Computed properties of Fe3PtPd2 (P4/mmm)

The starting structure is that of FePd (P4/mmm), with 1/3 of the Pd replaced by Pt in one ordered arrangement.

How was it computed?
Structure relaxed by PBE in the program VASP. Relaxed separately: the machine-learned potential PET-OMat-S.

Computing times, on virtual CPUs of a shared server
Method | k-points | One run
PBE (VASP) | 14×14×3 | 2.3 min on 2 CPUs
PET-OMat-S | n/a | under 1 s on 1 CPU
One run is the wall time to compute the 6-atom cell from scratch, at fixed geometry with those k-points, plus any analysis of its bands, orbitals and charges, which differs between methods.

The density of states is a broadened average over interpolated bands, and can be 20% or more from the value at the Fermi level itself. Bulk Fe3PtPd2 was computed with parallel spins. At its relaxed geometry under PBE, the lower of two antiparallel starts ends about 20 meV per magnetic atom higher, and no other order was tried.

Where are the atoms?
The crystal is tetragonal (P4/mmm). Its primitive cell in JSON:
{"lattice_angstrom": [[2.7164, 0.0, 0.0], [0.0, 2.7164, 0.0], [0.0, 0.0, 11.2952]], "species": ["Fe", "Fe", "Fe", "Pd", "Pd", "Pt"], "fractional": [[0.0, 0.0, 0.0], [0.0, 0.0, 0.3334], [0.0, 0.0, 0.6666], [0.5, 0.5, 0.1661], [0.5, 0.5, 0.8339], [0.5, 0.5, 0.5]]}

What does the calculation predict?
Property | PBE | PET-OMat-S
Formation energy (eV/atom) | −0.116 | −0.121
Spin moment per atom (μB) | 1.64 | n/a
Volume per atom (Å³) | 13.89 | 13.86
Bulk modulus (GPa) | 179 | 154
Density of states at E_F (states/eV per atom) | 0.67 | n/a
Shear modulus (GPa) | 82 | 80
Debye temperature from elasticity (K) | 371 | 364
Highest phonon at Γ (cm⁻¹) | 242 | 241

It has no band gap in PBE, and the states at the Fermi level are mainly Fe d. The force field EAM disagrees on the shear modulus, giving 56 GPa.

What is known of its stability?
At 0 K, PBE finds no imaginary vibration at the zone centre.